Relaxed structures: Ta

Biaxial strain was applied to pure Ta in the (110) plane. Positive strain is tensile. The atoms and the rest of the lattice relaxed, so that the only stress is the imposed one.

Ta (Im-3m), +1.5% biaxial strain in the (110) plane, relaxed in r2SCAN (VASP):
{"group": "Fmmm", "cell": {"a": 3.358, "b": 4.602, "c": 4.749}, "sites": [["Ta", "4a", 0, 0, 0]]}

Ta (Im-3m), +1.5% biaxial strain in the (110) plane, relaxed in PBEsol (GPAW):
{"group": "Fmmm", "cell": {"a": 3.331, "b": 4.572, "c": 4.711}, "sites": [["Ta", "4a", 0, 0, 0]]}

Ta (Im-3m), +1.5% biaxial strain in the (110) plane, relaxed in TPSS (VASP):
{"group": "Fmmm", "cell": {"a": 3.349, "b": 4.597, "c": 4.736}, "sites": [["Ta", "4a", 0, 0, 0]]}

Ta (Im-3m), +1.5% biaxial strain in the (110) plane, relaxed in optB88-vdW (CP2K):
{"group": "Fmmm", "cell": {"a": 3.36, "b": 4.606, "c": 4.752}, "sites": [["Ta", "4a", 0, 0, 0]]}

Ta (Im-3m), +3% biaxial strain in the (110) plane, relaxed in r2SCAN (VASP):
{"group": "Fmmm", "cell": {"a": 3.407, "b": 4.524, "c": 4.819}, "sites": [["Ta", "4a", 0, 0, 0]]}

Ta (Im-3m), +3% biaxial strain in the (110) plane, relaxed in PBEsol (GPAW):
{"group": "Fmmm", "cell": {"a": 3.381, "b": 4.499, "c": 4.781}, "sites": [["Ta", "4a", 0, 0, 0]]}

Ta (Im-3m), +3% biaxial strain in the (110) plane, relaxed in TPSS (VASP):
{"group": "Fmmm", "cell": {"a": 3.399, "b": 4.526, "c": 4.806}, "sites": [["Ta", "4a", 0, 0, 0]]}

Ta (Im-3m), +3% biaxial strain in the (110) plane, relaxed in optB88-vdW (CP2K):
{"group": "Fmmm", "cell": {"a": 3.41, "b": 4.528, "c": 4.823}, "sites": [["Ta", "4a", 0, 0, 0]]}

Ta (Im-3m), +4.5% biaxial strain in the (110) plane, relaxed in r2SCAN (VASP):
{"group": "Fmmm", "cell": {"a": 3.457, "b": 4.438, "c": 4.889}, "sites": [["Ta", "4a", 0, 0, 0]]}

Ta (Im-3m), +4.5% biaxial strain in the (110) plane, relaxed in PBEsol (GPAW):
{"group": "Fmmm", "cell": {"a": 3.43, "b": 4.416, "c": 4.85}, "sites": [["Ta", "4a", 0, 0, 0]]}

Ta (Im-3m), +4.5% biaxial strain in the (110) plane, relaxed in TPSS (VASP):
{"group": "Fmmm", "cell": {"a": 3.448, "b": 4.448, "c": 4.876}, "sites": [["Ta", "4a", 0, 0, 0]]}

Ta (Im-3m), +4.5% biaxial strain in the (110) plane, relaxed in optB88-vdW (CP2K):
{"group": "Fmmm", "cell": {"a": 3.46, "b": 4.444, "c": 4.893}, "sites": [["Ta", "4a", 0, 0, 0]]}

Ta (Im-3m), +4.5% biaxial strain in the (110) plane, other dimensions held, relaxed in r2SCAN (VASP):
{"group": "Fmmm", "cell": {"a": 3.457, "b": 4.678, "c": 4.889}, "sites": [["Ta", "4a", 0, 0, 0]]}

Ta (Im-3m), +4.5% biaxial strain in the (110) plane, other dimensions held, relaxed in PBEsol (GPAW):
{"group": "Fmmm", "cell": {"a": 3.43, "b": 4.642, "c": 4.85}, "sites": [["Ta", "4a", 0, 0, 0]]}

Ta (Im-3m), +4.5% biaxial strain in the (110) plane, other dimensions held, relaxed in TPSS (VASP):
{"group": "Fmmm", "cell": {"a": 3.448, "b": 4.666, "c": 4.876}, "sites": [["Ta", "4a", 0, 0, 0]]}

Ta (Im-3m), +4.5% biaxial strain in the (110) plane, other dimensions held, relaxed in optB88-vdW (CP2K):
{"group": "Fmmm", "cell": {"a": 3.46, "b": 4.682, "c": 4.893}, "sites": [["Ta", "4a", 0, 0, 0]]}
